CsKSr2STe2 (Cm)

This crystal was built from Cs2Pb2STe2 (C2/m) by replacing Pb by Sr, then replacing 50% of the Cs by K in an ordered pattern.

The geometry is from r2SCAN (VASP, 450 eV cutoff) under symmetry constraints. Values from the hybrid HSE06 (VASP) and PBEsol (GPAW) follow a separate relaxation.

Computing times, on virtual CPUs of a shared Intel Xeon server
Method | k-points | One run
r2SCAN (VASP) | 5×5×3 | not given
r2SCAN (GPAW) | 5×5×3 | 10 min on 2 CPUs
PBEsol (GPAW) | 5×5×3 | 5 min on 2 CPUs
MS2 (GPAW) | 5×5×3 | 12 min on 4 CPUs
DD-r2SCANH (VASP) | 3×3×2 | not given
HSE06 (VASP) | 3×3×2 | not given
One run is the wall time to compute the 7-atom cell from scratch, at fixed geometry with those k-points, plus any analysis of its bands, orbitals and charges, which differs between methods. One run of DD-r2SCANH (VASP) leaves out the run for its permittivity. Semilocal runs correct the energies, forces and stresses of HSE06 (VASP) for a coarse k-mesh, and a single run's time leaves them out.

The cell's proportions changed by 35% as it relaxed. Spin-orbit coupling is left out of the properties listed below, though the crystal holds Te. The formation energy's elemental references include the S8 molecule. The HSE06 k-mesh is coarse, which can put its gap about 0.05 eV off.

The crystal is monoclinic (Cm). Its primitive cell in extended XYZ format, in Å:
7
Lattice="8.43 -2.6452 1.0655 8.43 2.6452 1.0655 -3.9997 0 5.8539" pbc="T T T"
S -3.88 0 5.761
Te 0.666 0 4.395
Te 12.524 0 3.611
K 4.717 0 5.05
Cs 7.551 0 3.019
Sr 2.593 0 1.311
Sr 10.41 0 6.661

At 0 K, PBEsol finds no imaginary vibration at the zone centre.

Property | Method and value
Band gap (eV) | r2SCAN gives 2.42, HSE06 gives 2.67, PBEsol gives 1.89
Formation energy (eV/atom) | r2SCAN gives −1.638, HSE06 gives −1.529, PBEsol gives −1.383
Volume per atom (Å³) | r2SCAN gives 40.52, HSE06 gives 40.81, PBEsol gives 38.67
Bulk modulus (GPa) | r2SCAN gives 18, PBEsol gives 18
Harmonic-mean electron mass (m_e) | r2SCAN gives 0.303, HSE06 gives 0.287, PBEsol gives 0.267

In r2SCAN the gap is direct; the valence edge is mainly Te p and S p. The hybrid DD-r2SCANH in the program VASP disagrees on the band gap, giving 3.46 eV. Local-orbital LDA in the program SIESTA has no result, as it relaxes the crystal to another structure.